Crystal record: ZnPd2Al4 (Cmmm)

This crystal was modelled from IrPd2Al4 (Cmmm) by replacing Ir by Zn.

Method
r2SCAN: meta-GGA DFT, gave the structure
PBEsol: plane-wave DFT, relaxed for itself
PET-OMat-S: machine-learned potential, relaxed for itself

Computing times, on virtual CPUs of a shared AMD EPYC server
Method | k-points | One run
r2SCAN | 8×8×9 | 50 s on 1 CPU
PBEsol | 8×8×9 | 25 s on 1 CPU
r2SCAN+SOC | 8×8×9 | 50 s on 2 CPUs
HSE06 | 7×7×7 | 45 s on 4 CPUs
PET-OMat-S | n/a | under 1 s on 1 CPU
One run is the wall time to compute the 7-atom cell from scratch, at fixed geometry with those k-points, plus any analysis of its bands, orbitals and charges, which differs between methods.

The resistivity is only the part that phonons cause in a perfect, ordered crystal, by the Boltzmann equation with harmonic phonons and no thermal expansion. In tests, half of 74 compounds measured 1.1 to 2 times r2SCAN's value, or 1.2 to 2.1 times PBEsol's, in part from their defects. A quarter measured more, carbides often several times as much, and a few about a third less than was computed. The mean over directions is the inverse of the mean conductivity, and is near a polycrystal's value.

Structure
The crystal is orthorhombic, Cmmm (No. 65), with a = 6.178 Å, b = 8.446 Å, c = 4.166 Å. Its sites are Al 4e (1/4, 1/4, 0), 4h (0.279, 0, 1/2); Pd 4j (0, 0.243, 1/2); Zn 2a (0, 0, 0).

Stability
At 0 K, r2SCAN finds no imaginary vibration in a supercell of 84 atoms.

Properties
Property | Method and value
Formation energy (eV/atom) | r2SCAN gives −0.503, PBEsol gives −0.490, PET-OMat-S gives −0.465
Volume per atom (Å³) | r2SCAN gives 15.53, PBEsol gives 15.42, PET-OMat-S gives 15.90
Resistivity from phonons at 300 K (mean over directions), in μΩ cm | r2SCAN gives 11.1, PBEsol gives 11.9
Bulk modulus (GPa) | PBEsol gives 126, PET-OMat-S gives 112

It has no band gap in r2SCAN. It has none in HSE06 either.